Relaxed structures: Zr4FeCu3

In Zr4FeCu3, every Zr atom was replaced by Ti, Nb, Hf or Ta. Each began in the structure of Zr4FeCu3, and the atoms and the lattice relaxed within its symmetry.

Zr4FeCu3 (P4/mmm), spin-polarized, relaxed in r2SCAN:
{"group": "P4/mmm", "cell": {"a": 3.25, "c": 12.983}, "sites": [["Cu", "1d", 0.5, 0.5, 0.5], ["Cu", "2h", 0.5, 0.5, 0.2453], ["Fe", "1c", 0.5, 0.5, 0], ["Zr", "2g", 0, 0, 0.1194], ["Zr", "2g", 0, 0, 0.3739]]}

Zr4FeCu3 (P4/mmm), spin-polarized, relaxed in HSE06:
{"group": "P4/mmm", "cell": {"a": 3.271, "c": 13.096}, "sites": [["Cu", "1d", 0.5, 0.5, 0.5], ["Cu", "2h", 0.5, 0.5, 0.2489], ["Fe", "1c", 0.5, 0.5, 0], ["Zr", "2g", 0, 0, 0.1224], ["Zr", "2g", 0, 0, 0.3755]]}

Nb4FeCu3 (P4/mmm), relaxed in PBEsol:
{"group": "P4/mmm", "cell": {"a": 2.763, "c": 15.033}, "sites": [["Cu", "1d", 0.5, 0.5, 0.5], ["Cu", "2h", 0.5, 0.5, 0.2454], ["Fe", "1c", 0.5, 0.5, 0], ["Nb", "2g", 0, 0, 0.1133], ["Nb", "2g", 0, 0, 0.3722]]}

Hf4FeCu3 (P4/mmm), spin-polarized, relaxed in PBEsol:
{"group": "P4/mmm", "cell": {"a": 3.145, "c": 12.949}, "sites": [["Cu", "1d", 0.5, 0.5, 0.5], ["Cu", "2h", 0.5, 0.5, 0.2452], ["Fe", "1c", 0.5, 0.5, 0], ["Hf", "2g", 0, 0, 0.117], ["Hf", "2g", 0, 0, 0.3718]]}

Ta4FeCu3 (P4/mmm), relaxed in PBEsol:
{"group": "P4/mmm", "cell": {"a": 2.803, "c": 14.648}, "sites": [["Cu", "1d", 0.5, 0.5, 0.5], ["Cu", "2h", 0.5, 0.5, 0.2455], ["Fe", "1c", 0.5, 0.5, 0], ["Ta", "2g", 0, 0, 0.1141], ["Ta", "2g", 0, 0, 0.372]]}

Ta4FeCu3 (P4/mmm), relaxed in HSE06:
{"group": "P4/mmm", "cell": {"a": 2.875, "c": 14.28}, "sites": [["Cu", "1d", 0.5, 0.5, 0.5], ["Cu", "2h", 0.5, 0.5, 0.2455], ["Fe", "1c", 0.5, 0.5, 0], ["Ta", "2g", 0, 0, 0.1146], ["Ta", "2g", 0, 0, 0.371]]}

Ta4FeCu3 (P4/mmm), held on the lattice of Zr4FeCu3, spin-polarized, relaxed in r2SCAN:
{"group": "P4/mmm", "cell": {"a": 3.25, "c": 12.983}, "sites": [["Cu", "1d", 0.5, 0.5, 0.5], ["Cu", "2h", 0.5, 0.5, 0.2466], ["Fe", "1c", 0.5, 0.5, 0], ["Ta", "2g", 0, 0, 0.1204], ["Ta", "2g", 0, 0, 0.3747]]}

Ta4FeCu3 (P4/mmm), held on the lattice of Zr4FeCu3, spin-polarized, relaxed in PBEsol:
{"group": "P4/mmm", "cell": {"a": 3.176, "c": 13.056}, "sites": [["Cu", "1d", 0.5, 0.5, 0.5], ["Cu", "2h", 0.5, 0.5, 0.2459], ["Fe", "1c", 0.5, 0.5, 0], ["Ta", "2g", 0, 0, 0.1175], ["Ta", "2g", 0, 0, 0.3737]]}
